Relaxed structures: CaCdCo4O8

Biaxial strain was applied to CaCdCo4O8 in the (001) plane. Positive strain is tensile. The atoms and the rest of the lattice relaxed, so that the only stress is the imposed one.

CaCdCo4O8 (F-43m), -2% biaxial strain in the (001) plane, relaxed in PBE (Quantum ESPRESSO):
{"group": "I-4m2", "cell": {"a": 5.869, "c": 8.727}, "sites": [["Ca", "2d", 0, 0.5, 0.75], ["Cd", "2a", 0, 0, 0], ["Co", "8i", 0, 0.2482, 0.3758], ["O", "8i", 0, 0.2118, 0.5974], ["O", "8i", 0, 0.287, 0.1515]]}

CaCdCo4O8 (F-43m), -1% biaxial strain in the (001) plane, relaxed in PBE (Quantum ESPRESSO):
{"group": "I-4m2", "cell": {"a": 5.929, "c": 8.6}, "sites": [["Ca", "2d", 0, 0.5, 0.75], ["Cd", "2a", 0, 0, 0], ["Co", "8i", 0, 0.2483, 0.3759], ["O", "8i", 0, 0.2087, 0.6], ["O", "8i", 0, 0.2899, 0.149]]}

CaCdCo4O8 (F-43m), +1% biaxial strain in the (001) plane, relaxed in PBE (Quantum ESPRESSO):
{"group": "I-4m2", "cell": {"a": 6.048, "c": 8.334}, "sites": [["Ca", "2c", 0, 0.5, 0.25], ["Cd", "2a", 0, 0, 0], ["Co", "8i", 0, 0.2482, 0.6241], ["O", "8i", 0, 0.2027, 0.3943], ["O", "8i", 0, 0.2955, 0.8564]]}

CaCdCo4O8 (F-43m), +2% biaxial strain in the (001) plane, relaxed in PBE (Quantum ESPRESSO):
{"group": "I-4m2", "cell": {"a": 6.108, "c": 8.192}, "sites": [["Ca", "2c", 0, 0.5, 0.25], ["Cd", "2a", 0, 0, 0], ["Co", "8i", 0, 0.2482, 0.6241], ["O", "8i", 0, 0.1998, 0.3912], ["O", "8i", 0, 0.2983, 0.8595]]}

CaCdCo4O8 (F-43m), +2% biaxial strain in the (001) plane, other dimensions held, relaxed in PBE (Quantum ESPRESSO):
{"group": "I-4m2", "cell": {"a": 6.108, "c": 8.469}, "sites": [["Ca", "2c", 0, 0.5, 0.25], ["Cd", "2a", 0, 0, 0], ["Co", "8i", 0, 0.2479, 0.624], ["O", "8i", 0, 0.2027, 0.3956], ["O", "8i", 0, 0.2953, 0.8552]]}
